Relaxed structures: Pb2TiSnO6

Shear strain was applied to Pb2TiSnO6 between [010] and [001]. The strain is the decrease of the right angle between them, in hundredths of a radian. Indices refer to the conventional cell of the ordered crystal (Amm2). On the tetragonal axes of the simpler crystal in which Ti and Sn aren't told apart, [001] is of the type <001> and [010] is of the type <100>. Only the atoms relaxed in the strained cells.

Pb2TiSnO6 (Amm2), +1.2% shear strain between [010] and [001], relaxed in PBEsol (VASP) (doubtful: the cells may differ in a second way, such as a distortion that only some of them made, so their differences needn't come from the stated change):
{"group": "Pm", "cell": {"a": 5.695, "b": 3.995, "c": 5.764, "beta": 91.92}, "sites": [["O", "1a", 0.4971, 0, 0.5058], ["O", "1a", 0.9871, 0, 0.9783], ["O", "1b", 0.2469, 0.5, 0.2712], ["O", "1b", 0.251, 0.5, 0.767], ["O", "1b", 0.719, 0.5, 0.2481], ["O", "1b", 0.7519, 0.5, 0.7289], ["Pb", "1a", 0.4813, 0, 0.0839], ["Pb", "1a", 0.932, 0, 0.5445], ["Sn", "1b", 0.9825, 0.5, 0.0214], ["Ti", "1b", 0.4609, 0.5, 0.5411]]}

Pb2TiSnO6 (Amm2), +2.4% shear strain between [010] and [001], relaxed in PBEsol (VASP) (doubtful: the cells may differ in a second way, such as a distortion that only some of them made, so their differences needn't come from the stated change):
{"group": "Pm", "cell": {"a": 5.661, "b": 3.995, "c": 5.798, "beta": 91.92}, "sites": [["O", "1a", 0.4966, 0, 0.5048], ["O", "1a", 0.984, 0, 0.9773], ["O", "1b", 0.2454, 0.5, 0.2721], ["O", "1b", 0.2506, 0.5, 0.7665], ["O", "1b", 0.7185, 0.5, 0.2472], ["O", "1b", 0.7522, 0.5, 0.728], ["Pb", "1a", 0.4832, 0, 0.0862], ["Pb", "1a", 0.9352, 0, 0.5461], ["Sn", "1b", 0.9829, 0.5, 0.021], ["Ti", "1b", 0.4612, 0.5, 0.541]]}

Pb2TiSnO6 (Amm2), +3.6% shear strain between [010] and [001], relaxed in PBEsol (VASP) (doubtful: the cells may differ in a second way, such as a distortion that only some of them made, so their differences needn't come from the stated change):
{"group": "Pm", "cell": {"a": 5.626, "b": 3.995, "c": 5.832, "beta": 91.92}, "sites": [["O", "1a", 0.496, 0, 0.504], ["O", "1a", 0.9808, 0, 0.9762], ["O", "1b", 0.2439, 0.5, 0.273], ["O", "1b", 0.2506, 0.5, 0.7662], ["O", "1b", 0.7181, 0.5, 0.2466], ["O", "1b", 0.7527, 0.5, 0.727], ["Pb", "1a", 0.485, 0, 0.0885], ["Pb", "1a", 0.9381, 0, 0.5475], ["Sn", "1b", 0.9832, 0.5, 0.0205], ["Ti", "1b", 0.4615, 0.5, 0.5409]]}
